Relaxed structures: SrAs2O6

Films of SrAs2O6 with (11-20) faces were cut to different thicknesses. Each has the bulk's composition, and bare surfaces. The in-plane lattice was held at the bulk's, and all atoms relaxed.

SrAs2O6 (P-31m), relaxed in PBEsol (Quantum ESPRESSO):
{"group": "P-31m", "cell": {"a": 4.921, "c": 5.429}, "sites": [["As", "2d", "1/3", "2/3", 0.5], ["O", "6k", 0, 0.3821, 0.3053], ["Sr", "1a", 0, 0, 0]]}

The (11-20) surface of SrAs2O6 (P-31m), 4.9 Å film, relaxed in PBEsol (Quantum ESPRESSO):
18
Lattice="5.4293 0 0 0 8.5238 0 0 0 17.3272" pbc="T T F"
O 1.22 2.394 6.58
O 1.22 6.13 6.58
Sr 5.217 4.262 6.981
O 3.086 0 7.228
As 1.993 1.391 7.683
As 1.993 7.133 7.683
O 0.762 0 7.924
O 3.569 2.497 7.886
O 3.569 6.027 7.886
O 1.86 1.765 9.441
O 4.668 4.262 9.403
O 1.86 6.759 9.441
As 3.436 2.871 9.644
As 3.436 5.653 9.644
O 2.343 4.262 10.099
Sr 0.212 0 10.346
O 4.21 1.868 10.747
O 4.21 6.655 10.747

The (11-20) surface of SrAs2O6 (P-31m), 7.4 Å film, relaxed in PBEsol (Quantum ESPRESSO):
27
Lattice="5.4293 0 0 0 8.5238 0 0 0 19.7783" pbc="T T F"
O 1.495 2.516 6.416
O 1.495 6.008 6.416
O 0.966 0 7.343
O 3.378 0 7.442
Sr 0.012 4.262 7.419
As 2.158 1.412 7.497
As 2.158 7.111 7.497
O 3.526 2.581 8.222
O 3.526 5.942 8.222
O 1.508 1.673 9.176
O 1.508 6.85 9.176
O 1.573 4.262 9.456
Sr 0 0 9.889
As 2.715 2.858 9.889
As 2.715 5.666 9.889
O 3.857 4.262 10.323
O 3.921 1.673 10.602
O 3.921 6.85 10.602
O 1.904 2.581 11.557
O 1.904 5.942 11.557
O 2.052 0 12.336
As 3.272 1.412 12.281
As 3.272 7.111 12.281
O 4.464 0 12.436
Sr 5.417 4.262 12.359
O 3.934 2.516 13.362
O 3.934 6.008 13.362

The (11-20) surface of SrAs2O6 (P-31m), 9.8 Å film, relaxed in PBEsol (Quantum ESPRESSO):
36
Lattice="5.4293 0 0 0 8.5238 0 0 0 22.2294" pbc="T T F"
O 1.64 2.558 6.404
O 1.64 5.966 6.404
O 1.026 0 7.223
O 3.415 0 7.447
Sr 0.092 4.262 7.427
As 2.201 1.415 7.498
As 2.201 7.108 7.498
O 3.648 2.454 8.301
O 3.648 6.07 8.301
O 1.477 1.681 9.127
O 1.477 6.842 9.127
O 1.704 4.262 9.276
Sr 5.116 0 9.476
As 2.747 2.849 9.89
As 2.747 5.675 9.89
O 3.874 4.262 10.364
O 3.688 1.526 10.762
O 3.688 6.998 10.762
O 1.741 2.736 11.467
O 1.741 5.788 11.467
O 1.556 0 11.866
As 2.682 1.413 12.339
As 2.682 7.111 12.339
Sr 0.313 4.262 12.754
O 3.726 0 12.953
O 3.952 2.581 13.102
O 3.952 5.943 13.102
O 1.781 1.808 13.928
O 1.781 6.716 13.928
As 3.229 2.846 14.732
As 3.229 5.677 14.732
Sr 5.338 0 14.802
O 2.014 4.262 14.782
O 4.403 4.262 15.006
O 3.79 1.704 15.826
O 3.79 6.819 15.826
